Tetragonal TiFePdSi2 from first principles

TiFePdSi2 was derived from ZrFePdSi2 (I-4m2; itself made from LaCo2Si2 by substitution) by replacing Zr by Ti.

Method
The geometry is from PBE (VASP, 450 eV cutoff) under symmetry constraints. Single-point runs followed with r2SCAN (VASP). Values from the machine-learned potential PET-OMat-S follow a separate relaxation.

Computing times, on virtual CPUs of a shared server
Method | k-points | One run
PBE (VASP) | 10×10×10 | 98 s on 1 CPU
r2SCAN (VASP) | 10×10×10 | 2.6 min on 1 CPU
PET-OMat-S | n/a | under 1 s on 1 CPU
One run is the wall time to compute the 5-atom cell from scratch, at fixed geometry with those k-points, plus any analysis of its bands, orbitals and charges, which differs between methods.

The density of states is a broadened average over interpolated bands, and can be 20% or more from the value at the Fermi level itself. The properties listed below are for a state with no moment on Fe.

Structure
The crystal is tetragonal (I-4m2). Its primitive cell in POSCAR format:
TiFePdSi2
1.0
3.7939 0 0
0 3.7939 0
1.897 -1.897 4.9541
Si Fe Ti Pd
2 1 1 1
Direct
0.3852 0.6148 0.2297
0.6148 0.3852 0.7703
0.25 0.25 0.5
0 0 0
0.75 0.75 0.5

Stability
At 0 K, PET-OMat-S finds no imaginary vibration in a supercell of 40 atoms.

Properties
Method | Formation energy (eV/atom) | Volume per atom (Å³) | Bulk modulus (GPa) | Density of states at E_F (states/eV per atom)
PBE | −0.465 | 14.26 | n/a | 0.67
PET-OMat-S | −0.462 | 14.21 | 163 | n/a
r2SCAN | n/a | n/a | n/a | 0.60

It has no band gap in PBE, and the states at the Fermi level are mainly Fe d and Ti d.